Monoclinic Fe2Pb3O8 from first principles

The starting structure is that of Pb3V2O8 (C2), with V replaced by Fe.

Method
VASP relaxed the atoms and the lattice in PBE+U, with PBE PAW potentials (O, Fe_pv, Pb_d), a 520 eV cutoff, Gaussian smearing of 0.05 eV, U = 5.3 eV on Fe d and 5×5×3 k-points along the computed cell's own vectors. r2SCAN was run once at that geometry, with no U, from the same starting spins. The spins are collinear and spin–orbit coupling is left out, so no moment has an orbital part. An atom's moment is the part within a sphere round it, so the atoms' moments needn't add up to the cell's. In a test, such moments on V to Ni lay typically 0.2 to 0.4 μB from measured ordered moments. In a test, a search of spin orders like the one below ended with antiparallel spins for three in four known antiferromagnets, and with parallel ones for seven in eight ferromagnets.

Computing times, on virtual CPUs of a shared Intel Xeon server
Method | k-points | Work | Runs | Total CPU time
PBE+U (VASP) | 5×5×3 | 1 cell of 13 atoms, relaxed | 8 | 4.3 h
r2SCAN (VASP) | 5×5×3 | 1 cell of 13 atoms, fixed geometry | 1 | 24 min
A total includes any relaxation, mostly from another method's geometry, and further runs for band edges, spin states, other properties or references, whose cells and meshes can differ.

A machine-learned potential finds that the relaxed structure, once disturbed, distorts and gains about 36 meV per atom or more. The atoms moved far, or the cell changed much in shape, as it relaxed. So its bonds may not be those of the starting structure. In a metal, r2SCAN tends to overstate moments. The PBE+U formation energy is against the pure elements, each relaxed by the same method but with no U on Fe. It includes the fitted corrections of Wang et al. (2021) that the Materials Project uses: −0.687 eV for each O and −2.256 eV for each Fe. In a test on known compounds, such values lay typically 0.05 eV per atom from measured enthalpies, and over 0.18 in one case of ten. It doesn't show whether the crystal is stable against other compounds.

Results
Property | Method and value
Net spin moment of the 13-atom cell | PBE+U gives 8.46 μB, r2SCAN gives 8.20 μB
Formation energy | PBE+U gives −1.330 eV/atom
Volume | PBE+U gives 15.93 Å³ per atom

In PBE+U the state given has parallel spins, and no gap or one of under 0.1 eV. Its spins started with sizes of 5 μB on Fe. The crystal was first relaxed from a start with parallel spins, and two other patterns of signs were then tried at that geometry. The first state is the one given. The nearest other had antiparallel spins that cancel, and lay 67 meV per atom of Fe above it. An order that wasn't tried may lie lower. The relaxation kept the symmetry of the atoms and their starting spins. Any distortions of under 0.02 Å were then averaged out.

Structure
The crystal is monoclinic, C2 (No. 5), with a = 9.732 Å, b = 5.982 Å, c = 7.184 Å, β = 98.1°. These and the sites are of the conventional cell, and the computed one has 13 atoms.

Element | Site | Position | Spin moment in PBE+U (μB) | Spin moment in r2SCAN (μB)
O | 4c | 0.2707, 0.4374, 0.0289 | 0.02 | 0.04
O | 4c | 0.2797, 0.0784, 0.3783 | −0.05 | −0.04
O | 4c | 0.0246, 0.7054, 0.2016 | 0.06 | 0.10
O | 4c | 0.0086, 0.2497, 0.7819 | 0.07 | 0.11
Fe | 4c | 0.3710, 0.0048, 0.1734 | 4.12 | 3.80
Pb | 4c | 0.1956, 0.4437, 0.3208 | −0.11 | −0.11
Pb | 2a | 0, 0.9848, 0 | 0.02 | 0.04